Relaxed structures: Ba3HfTi2O9

Biaxial strain was applied to Ba3HfTi2O9 in the (001) plane. Positive strain is tensile. The atoms and the rest of the lattice relaxed, so that the only stress is the imposed one.

Ba3HfTi2O9 (P4mm), -1.2% biaxial strain in the (001) plane, relaxed in PBE (VASP):
{"group": "P4mm", "cell": {"a": 4.047, "c": 12.575}, "sites": [["Ba", "1b", 0.5, 0.5, 0.1947], ["Ba", "1b", 0.5, 0.5, 0.5211], ["Ba", "1b", 0.5, 0.5, 0.8718], ["Hf", "1a", 0, 0, 0.6994], ["O", "1a", 0, 0, 0.1834], ["O", "1a", 0, 0, 0.5101], ["O", "1a", 0, 0, 0.8596], ["O", "2c", 0, 0.5, 0.0256], ["O", "2c", 0, 0.5, 0.3525], ["O", "2c", 0, 0.5, 0.6822], ["Ti", "1a", 0, 0, 0.0358], ["Ti", "1a", 0, 0, 0.3635]]}

Ba3HfTi2O9 (P4mm), -2.4% biaxial strain in the (001) plane, relaxed in PBE (VASP):
{"group": "P4mm", "cell": {"a": 3.998, "c": 12.936}, "sites": [["Ba", "1b", 0.5, 0.5, 0.1978], ["Ba", "1b", 0.5, 0.5, 0.5236], ["Ba", "1b", 0.5, 0.5, 0.8758], ["Hf", "1a", 0, 0, 0.7025], ["O", "1a", 0, 0, 0.1804], ["O", "1a", 0, 0, 0.5071], ["O", "1a", 0, 0, 0.8566], ["O", "2c", 0, 0.5, 0.0252], ["O", "2c", 0, 0.5, 0.3514], ["O", "2c", 0, 0.5, 0.6786], ["Ti", "1a", 0, 0, 0.0392], ["Ti", "1a", 0, 0, 0.3667]]}

Ba3HfTi2O9 (P4mm), -3.6% biaxial strain in the (001) plane, relaxed in PBE (VASP):
{"group": "P4mm", "cell": {"a": 3.948, "c": 13.595}, "sites": [["Ba", "1b", 0.5, 0.5, 0.2042], ["Ba", "1b", 0.5, 0.5, 0.5278], ["Ba", "1b", 0.5, 0.5, 0.8835], ["Hf", "1a", 0, 0, 0.7051], ["O", "1a", 0, 0, 0.1772], ["O", "1a", 0, 0, 0.5013], ["O", "1a", 0, 0, 0.8504], ["O", "2c", 0, 0.5, 0.0256], ["O", "2c", 0, 0.5, 0.3491], ["O", "2c", 0, 0.5, 0.6732], ["Ti", "1a", 0, 0, 0.0452], ["Ti", "1a", 0, 0, 0.3696]]}

Ba3HfTi2O9 (P4mm), -3.6% biaxial strain in the (001) plane, other dimensions held, relaxed in PBE (VASP):
{"group": "P4mm", "cell": {"a": 3.948, "c": 12.33}, "sites": [["Ba", "1b", 0.5, 0.5, 0.1938], ["Ba", "1b", 0.5, 0.5, 0.5198], ["Ba", "1b", 0.5, 0.5, 0.8692], ["Hf", "1a", 0, 0, 0.6982], ["O", "1a", 0, 0, 0.1865], ["O", "1a", 0, 0, 0.5128], ["O", "1a", 0, 0, 0.8625], ["O", "2c", 0, 0.5, 0.0257], ["O", "2c", 0, 0.5, 0.3526], ["O", "2c", 0, 0.5, 0.6826], ["Ti", "1a", 0, 0, 0.0341], ["Ti", "1a", 0, 0, 0.3614]]}
